TaNb2Cu6In3 (Cmmm)

TaNb2Cu6In3 was built from NbAu2Ga (P4/mmm) by replacing 33.3% of the Nb by Ta in an ordered pattern, then replacing Ga by In, then replacing Au by Cu.

The geometry is from r2SCAN (500 eV cutoff) under symmetry constraints. Values from the hybrid HSE06, PBEsol and r2SCAN+D3(BJ)+SOC follow a separate relaxation.

Computing times, on virtual CPUs of a shared AMD EPYC server
Method | k-points | One run
r2SCAN | 7×7×4 | 83 s on 1 CPU
PBEsol | 7×7×4 | 64 s on 1 CPU
r2SCAN+D3(BJ)+SOC | 7×7×4 | 1.7 min on 2 CPUs
HSE06 | 7×7×4 | 60 s on 8 CPUs
HISS | 7×7×4 | 68 s on 8 CPUs
One run is the wall time to compute the 12-atom cell from scratch, at fixed geometry with those k-points, plus any analysis of its bands, orbitals and charges, which differs between methods.

HSE06 tends to make a metal's bands too wide and its moments too large, so a GGA is often nearer to measurement. The density of states is a broadened average over interpolated bands, and can be 20% or more from the value at the Fermi level itself.

Property | Method and value
Formation energy (eV/atom) | r2SCAN gives 0.065, HSE06 gives 0.067, PBEsol gives 0.072, r2SCAN+D3(BJ)+SOC gives 0.064
Volume per atom (Å³) | r2SCAN gives 15.57, HSE06 gives 15.75, PBEsol gives 15.30, r2SCAN+D3(BJ)+SOC gives 15.25
Bulk modulus (GPa) | PBEsol gives 142
Density of states within 0.4 eV of E_F (states/eV per atom) | r2SCAN gives 0.46, HSE06 gives 0.37, PBEsol gives 0.49, r2SCAN+D3(BJ)+SOC gives 0.45
Shear modulus (GPa) | PBEsol gives 58
Debye temperature from elasticity (K) | PBEsol gives 325
Highest phonon at Γ (cm⁻¹) | r2SCAN gives 217, PBEsol gives 218

It has no band gap in r2SCAN. It has none in HSE06 or HISS either.

At 0 K, r2SCAN finds no imaginary vibration at the zone centre, though the machine-learned potential PET-OMAD-S finds a vibration that is very soft or unstable. In r2SCAN it is unstable against its elements.

Orthorhombic, Cmmm (No. 65), with a = 4.145 Å, b = 12.461 Å, c = 7.234 Å
In 2c (0, 1/2, 1/2), 4j (0, 0.1669, 1/2)
Ta 2b (0, 1/2, 0)
Nb 4i (0, 0.1669, 0)
Cu 4k (0, 0, 0.247), 8n (0, 0.3349, 0.248)